Relaxed structures: Mg3FeF8

One point defect at a time was put into Mg3FeF8: F vacancy (site 1 of 3); F vacancy (site 2 of 3); F vacancy (site 3 of 3). The perfect cell has 24 atoms. Its lattice was held, and the atoms relaxed.

Mg3FeF8 (Cmmm), spin-polarized, relaxed in PBEsol (VASP):
{"group": "Cmmm", "cell": {"a": 6.557, "b": 6.578, "c": 6.218}, "sites": [["F", "4g", 0.197, 0, 0], ["F", "4h", 0.1935, 0, 0.5], ["F", "8n", 0, 0.2997, 0.2397], ["Fe", "2c", 0, 0.5, 0.5], ["Mg", "2b", 0, 0.5, 0], ["Mg", "4k", 0, 0, 0.2459]]}

A neutral F vacancy (site 1 of 3) in Mg3FeF8 (Cmmm), 24-atom cell, spin-polarized, relaxed in PBEsol (VASP):
23
Lattice="6.5567 0 0 0 -6.5776 0 -3.2783 3.2888 -6.2178" pbc="T T T"
Mg 3.278 -0.056 -6.199
Mg 0 3.267 -6.193
Mg 3.278 -3.318 -4.687
F 0 -1.951 -4.733
F 3.278 -1.354 -4.73
Mg 0 0.022 -4.698
F 3.278 1.298 -4.748
F 0 1.96 -4.739
F 1.993 -3.258 -3.092
F 4.563 -3.258 -3.092
F -1.27 -0.015 -3.111
F 1.27 -0.015 -3.111
Fe 3.278 -0.011 -3.097
Fe 0 -3.133 -3.001
Mg 0 0.035 -1.569
F 3.278 -5.265 -1.471
F 0 -4.587 -1.5
Mg 3.278 -3.291 -1.534
F 3.278 -1.322 -1.483
F 1.972 -3.28 -0.018
F 4.585 -3.28 -0.018
F 1.272 -0.053 -0.04
F 5.285 -0.053 -0.04

A neutral F vacancy (site 2 of 3) in Mg3FeF8 (Cmmm), 24-atom cell, spin-polarized, relaxed in PBEsol (VASP):
{"group": "Imm2", "cell": {"a": 6.578, "b": 12.436, "c": 6.557}, "sites": [["F", "2a", 0, 0, 0.1985], ["F", "2a", 0, 0, 0.8003], ["F", "2b", 0, 0.5, 0.1632], ["F", "4d", 0, 0.242, 0.2003], ["F", "4d", 0, 0.2448, 0.8167], ["F", "8e", 0.1974, 0.3878, 0.5078], ["F", "8e", 0.2114, 0.1136, 0.4886], ["Fe", "4d", 0, 0.248, 0.5087], ["Mg", "2a", 0, 0, 0.4979], ["Mg", "2b", 0, 0.5, 0.457], ["Mg", "4d", 0, 0.1194, 0.0044], ["Mg", "4d", 0, 0.3612, 0.0171]]}

A neutral F vacancy (site 3 of 3) in Mg3FeF8 (Cmmm), 24-atom cell, spin-polarized, relaxed in PBEsol (VASP):
{"group": "Imm2", "cell": {"a": 6.578, "b": 12.436, "c": 6.557}, "sites": [["F", "2a", 0, 0, 0.1941], ["F", "2a", 0, 0, 0.8083], ["F", "2b", 0, 0.5, 0.1494], ["F", "4d", 0, 0.2451, 0.8028], ["F", "4d", 0, 0.2495, 0.1975], ["F", "8e", 0.1986, 0.3747, 0.5091], ["F", "8e", 0.2012, 0.1331, 0.4916], ["Fe", "2a", 0, 0, 0.5016], ["Fe", "2b", 0, 0.5, 0.5337], ["Mg", "4d", 0, 0.1251, 0.0034], ["Mg", "4d", 0, 0.2515, 0.4997], ["Mg", "4d", 0, 0.3681, 0.9984]]}
